Relaxed structures: LiPdAl2

The amount of Ni in LiPdAl2 was varied, by putting it in place of one Pd atom in cells of 32 and 16 atoms. In each cell the atoms and the lattice relaxed.

Ni substituting for Pd in LiPdAl2 (Fm-3m), 12.5% Ni, relaxed in r2SCAN (VASP):
{"group": "Fm-3m", "cell": {"a": 12.063}, "sites": [["Al", "32f", 0.1214, 0.1214, 0.1214], ["Al", "32f", 0.1251, 0.1251, 0.3749], ["Li", "8c", 0.25, 0.25, 0.25], ["Li", "24e", 0, 0, 0.2519], ["Ni", "4a", 0, 0, 0], ["Pd", "4b", 0, 0, 0.5], ["Pd", "24d", 0, 0.25, 0.25]]}

Ni substituting for Pd in LiPdAl2 (Fm-3m), 12.5% Ni, relaxed in PBEsol (VASP):
{"group": "Fm-3m", "cell": {"a": 12.046}, "sites": [["Al", "32f", 0.1215, 0.1215, 0.1215], ["Al", "32f", 0.1251, 0.1251, 0.3749], ["Li", "8c", 0.25, 0.25, 0.25], ["Li", "24e", 0, 0, 0.2517], ["Ni", "4a", 0, 0, 0], ["Pd", "4b", 0, 0, 0.5], ["Pd", "24d", 0, 0.25, 0.25]]}

Ni substituting for Pd in LiPdAl2 (Fm-3m), 25% Ni, relaxed in r2SCAN (VASP):
{"group": "Pm-3m", "cell": {"a": 6.003}, "sites": [["Al", "8g", 0.2432, 0.2432, 0.2432], ["Li", "1b", 0.5, 0.5, 0.5], ["Li", "3d", 0, 0, 0.5], ["Ni", "1a", 0, 0, 0], ["Pd", "3c", 0, 0.5, 0.5]]}

Ni substituting for Pd in LiPdAl2 (Fm-3m), 25% Ni, relaxed in PBEsol (VASP):
{"group": "Pm-3m", "cell": {"a": 5.995}, "sites": [["Al", "8g", 0.2436, 0.2436, 0.2436], ["Li", "1b", 0.5, 0.5, 0.5], ["Li", "3d", 0, 0, 0.5], ["Ni", "1a", 0, 0, 0], ["Pd", "3c", 0, 0.5, 0.5]]}
